Relaxed structures: NaAsSeTe

In NaAsSeTe, every As atom was replaced by P or Bi. Each began in the structure of NaAsSeTe, and the atoms and the lattice relaxed within its symmetry.

NaBiSeTe (P3m1), unstable to distortion according to a learned potential, relaxed in PBEsol (VASP):
{"group": "P3m1", "cell": {"a": 5.059, "c": 6.362}, "sites": [["Bi", "1b", "1/3", "2/3", 0.4773], ["Na", "1a", 0, 0, 0.9348], ["Se", "1a", 0, 0, 0.4181], ["Te", "1b", "1/3", "2/3", 0.9198]]}

NaPSeTe (P3m1), held on the lattice of NaAsSeTe, relaxed in PBEsol (VASP):
{"group": "P3m1", "cell": {"a": 4.613, "c": 7.163}, "sites": [["Na", "1a", 0, 0, 0.0169], ["P", "1b", "1/3", "2/3", 0.4879], ["Se", "1a", 0, 0, 0.4234], ["Te", "1b", "1/3", "2/3", 0.8219]]}
